Crystal record: ScGa2AlO6 (C2/c)

The starting structure is a calculated one from the Alexandria database (agm004950412).

Method
Our DFT code relaxed the cell in r2SCAN, with our DFT code's soft PAW datasets, plane waves to 500 eV, Gaussian smearing of 0.02 eV. A copy was also relaxed with PBEsol (our DFT code) and the machine-learned potential SevenNet-l3i5+D3(BJ).

Computing times, on virtual CPUs of a shared AMD EPYC server
Method | k-points | One run
r2SCAN (our DFT code) | 3×3×4 | 46 s on 1 CPU
r2SCAN (VASP) | 3×3×4 | not given
PBEsol (our DFT code) | 3×3×4 | 30 s on 1 CPU
mBEEF (VASP) | 3×3×4 | not given
SCAN (GPAW) | 3×3×4 | not given
HSE06 (our DFT code) | 2×2×3 | 69 s on 1 CPU
HSE06 (VASP) | 2×2×3 | not given
SevenNet-l3i5+D3(BJ) | n/a | 1.1 s on 1 CPU
One run is the wall time to compute the 20-atom cell from scratch, at fixed geometry with those k-points, plus any analysis of its bands, orbitals and charges, which differs between methods. Semilocal runs correct the energies, forces and stresses of HSE06 (our DFT code) and HSE06 (VASP) for a coarse k-mesh, and a single run's time leaves them out.

Structure
The crystal is monoclinic (C2/c). Its primitive cell in extended XYZ format, in Å:
20
Lattice="4.6956 -4.4429 0.0032 4.6956 4.4429 0.0032 -0.7626 0 5.1466" pbc="T T T"
O 5.245 -2.144 2.999
O 3.384 2.144 2.154
O 3.002 -2.144 4.727
O 5.626 2.144 0.425
O 0.969 0.878 0.68
O 7.659 -0.878 4.473
O 8.041 0.878 1.9
O 0.588 -0.878 3.253
O 5.824 -0.775 0.66
O 2.805 0.775 4.492
O 3.186 -0.775 1.919
O 5.442 0.775 3.234
Al 4.124 2.011 3.863
Al 4.505 -2.011 1.29
Sc 4.124 -3.581 3.863
Sc 4.505 3.581 1.29
Ga 5.834 -0.825 4.104
Ga 2.795 0.825 1.049
Ga 2.414 -0.825 3.623
Ga 6.215 0.825 1.53

Sc has 6 O at 2.02 to 2.18 Å; Al has 6 O at 1.87 to 2.03 Å; Ga has 4 O at 1.82 to 1.87 Å.

Properties
Property | r2SCAN | PBEsol | SevenNet-l3i5+D3(BJ)
Formation energy (eV/atom) | −2.804 | −2.616 | −2.611
Bulk modulus (GPa) | n/a | 175 | 168
Shear modulus (GPa) | n/a | 77 | 76

Stability
At 0 K, PBEsol finds no imaginary vibration at the zone centre.